Relaxed structures: Sr4Ti4O11

One point defect at a time was put into Sr4Ti4O11: O vacancy (site 5 of 5); Sr vacancy (site 1 of 4). The perfect cell has 38 atoms. Its lattice was held, and the atoms relaxed.

Sr4Ti4O11 (Pmm2), spin-polarized, relaxed in PBEsol:
{"group": "Pmm2", "cell": {"a": 5.513, "b": 7.762, "c": 5.519}, "sites": [["O", "1a", 0, 0, 0.0312], ["O", "1c", 0.5, 0, 0.4815], ["O", "1d", 0.5, 0.5, 0.5272], ["O", "4i", 0.2462, 0.247, 0.7556], ["O", "4i", 0.2475, 0.2698, 0.2491], ["Sr", "1a", 0, 0, 0.5055], ["Sr", "1b", 0, 0.5, 0.5012], ["Sr", "1c", 0.5, 0, 0.0007], ["Sr", "1d", 0.5, 0.5, 0.0005], ["Ti", "2g", 0, 0.242, 0.0041], ["Ti", "2h", 0.5, 0.2541, 0.5009]]}

A neutral O vacancy (site 5 of 5) in Sr4Ti4O11 (Pmm2), 38-atom cell, spin-polarized, relaxed in PBEsol:
37
Lattice="-5.5134 0 -5.5191 5.5134 0 -5.5191 -5.5134 -7.7621 0" pbc="T T T"
Sr -0.094 -0.053 -10.97
O -1.414 -1.969 -9.653
O -4.093 -5.764 -9.636
O -0.113 -3.925 -8.339
Ti -0.037 -1.998 -8.27
Sr -2.735 -0.055 -8.327
O -0.019 -0.005 -8.257
Ti -5.52 -5.796 -8.24
O -5.457 -3.862 -8.171
Sr -2.814 -3.842 -8.244
Sr 2.681 -0.055 -8.192
O -4.132 -5.793 -6.862
O -1.435 -5.773 -6.907
O 1.36 -2.076 -6.867
O -1.431 -1.986 -6.864
O -4.142 -1.755 -6.856
O -6.904 -5.773 -6.802
Ti -8.347 -5.873 -5.551
Ti -2.79 -5.899 -5.507
Sr -0.05 -3.868 -5.473
Sr -5.523 -3.842 -5.531
Ti 2.734 -1.962 -5.496
Ti -2.766 -1.81 -5.482
Sr 0.038 -0.054 -5.55
O 2.737 -0.018 -5.488
O -8.044 -7.706 -5.24
O -4.199 -5.765 -4.162
O -1.418 -5.727 -4.126
O -1.415 -2.155 -4.135
O -4.142 -1.995 -4.141
O 1.365 -1.995 -4.13
O -5.686 -7.723 -2.893
Sr -2.755 -3.866 -2.765
Ti -0.042 -1.949 -2.757
Ti -5.501 -5.812 -2.703
O -4.14 -5.799 -1.353
O -1.42 -1.988 -1.352

A neutral Sr vacancy (site 1 of 4) in Sr4Ti4O11 (Pmm2), 38-atom cell, spin-polarized, relaxed in PBEsol:
{"group": "Fmm2", "cell": {"a": 11.027, "b": 15.524, "c": 11.038}, "sites": [["O", "4a", 0, 0, 0.257], ["O", "4a", 0, 0, 0.7405], ["O", "8c", 0, 0.2499, 0.742], ["O", "8d", 0.2383, 0, 0.4909], ["O", "16e", 0.1256, 0.133, 0.3733], ["O", "16e", 0.1261, 0.1291, 0.6193], ["O", "16e", 0.131, 0.1367, 0.8707], ["O", "16e", 0.1317, 0.1336, 0.1219], ["Sr", "4a", 0, 0, 0.4972], ["Sr", "8b", 0.25, 0.25, 0.2459], ["Sr", "8c", 0, 0.2486, 0.997], ["Sr", "8d", 0.2495, 0, 0.2454], ["Ti", "8c", 0, 0.1263, 0.7423], ["Ti", "8c", 0, 0.1267, 0.2509], ["Ti", "16e", 0.2415, 0.118, 0.9957]]}
